Relaxed structures: SrAl2S4

In SrAl2S4, every Al atom was replaced by Sc, Ga or In. Each began in the structure of SrAl2S4, and the atoms and the lattice relaxed within its symmetry.

SrAl2S4 (I422), relaxed in r2SCAN+D3(BJ)-ATM (our DFT code):
{"group": "I422", "cell": {"a": 7.437, "c": 5.876}, "sites": [["Al", "4c", 0, 0.5, 0], ["S", "8j", 0.1627, 0.3373, 0.75], ["Sr", "2a", 0, 0, 0]]}

SrAl2S4 (I422), relaxed in rev-vdW-DF2 (CP2K):
{"group": "I422", "cell": {"a": 7.444, "c": 5.9}, "sites": [["Al", "4c", 0, 0.5, 0], ["S", "8j", 0.1639, 0.3361, 0.75], ["Sr", "2a", 0, 0, 0]]}

SrSc2S4 (I422), unstable to distortion according to a learned potential, relaxed in r2SCAN+D3(BJ)-ATM (our DFT code):
{"group": "I422", "cell": {"a": 7.404, "c": 6.547}, "sites": [["S", "8j", 0.174, 0.326, 0.75], ["Sc", "4c", 0, 0.5, 0], ["Sr", "2a", 0, 0, 0]]}

SrSc2S4 (I422), unstable to distortion according to a learned potential, relaxed in rev-vdW-DF2 (CP2K):
{"group": "I422", "cell": {"a": 7.403, "c": 6.538}, "sites": [["S", "8j", 0.1747, 0.3252, 0.75], ["Sc", "4c", 0, 0.5, 0], ["Sr", "2a", 0, 0, 0]]}

SrGa2S4 (I422), relaxed in r2SCAN (our DFT code):
{"group": "I422", "cell": {"a": 7.462, "c": 5.981}, "sites": [["Ga", "4c", 0, 0.5, 0], ["S", "8j", 0.1642, 0.3358, 0.75], ["Sr", "2a", 0, 0, 0]]}

SrGa2S4 (I422), relaxed in r2SCAN+D3(BJ)-ATM (our DFT code):
{"group": "I422", "cell": {"a": 7.405, "c": 5.96}, "sites": [["Ga", "4c", 0, 0.5, 0], ["S", "8j", 0.1654, 0.3346, 0.75], ["Sr", "2a", 0, 0, 0]]}

SrGa2S4 (I422), relaxed in rev-vdW-DF2 (CP2K):
{"group": "I422", "cell": {"a": 7.416, "c": 6.012}, "sites": [["Ga", "4c", 0, 0.5, 0], ["S", "8j", 0.1679, 0.3321, 0.75], ["Sr", "2a", 0, 0, 0]]}

SrIn2S4 (I422), relaxed in r2SCAN+D3(BJ)-ATM (our DFT code):
{"group": "I422", "cell": {"a": 7.469, "c": 6.464}, "sites": [["In", "4c", 0, 0.5, 0], ["S", "8j", 0.1781, 0.3219, 0.75], ["Sr", "2a", 0, 0, 0]]}

SrIn2S4 (I422), relaxed in rev-vdW-DF2 (CP2K):
{"group": "I422", "cell": {"a": 7.488, "c": 6.504}, "sites": [["In", "4c", 0, 0.5, 0], ["S", "8j", 0.1807, 0.3193, 0.75], ["Sr", "2a", 0, 0, 0]]}

SrSc2S4 (I422), held on the lattice of SrAl2S4, relaxed in r2SCAN (our DFT code):
{"group": "I422", "cell": {"a": 7.494, "c": 5.895}, "sites": [["S", "8j", 0.1795, 0.3205, 0.75], ["Sc", "4c", 0, 0.5, 0], ["Sr", "2a", 0, 0, 0]]}

SrSc2S4 (I422), held on the lattice of SrAl2S4, relaxed in r2SCAN+D3(BJ)-ATM (our DFT code):
{"group": "I422", "cell": {"a": 7.437, "c": 5.877}, "sites": [["S", "8j", 0.1809, 0.3191, 0.75], ["Sc", "4c", 0, 0.5, 0], ["Sr", "2a", 0, 0, 0]]}

SrSc2S4 (I422), held on the lattice of SrAl2S4, relaxed in rev-vdW-DF2 (CP2K):
{"group": "I422", "cell": {"a": 7.444, "c": 5.9}, "sites": [["S", "8j", 0.1813, 0.3187, 0.75], ["Sc", "4c", 0, 0.5, 0], ["Sr", "2a", 0, 0, 0]]}
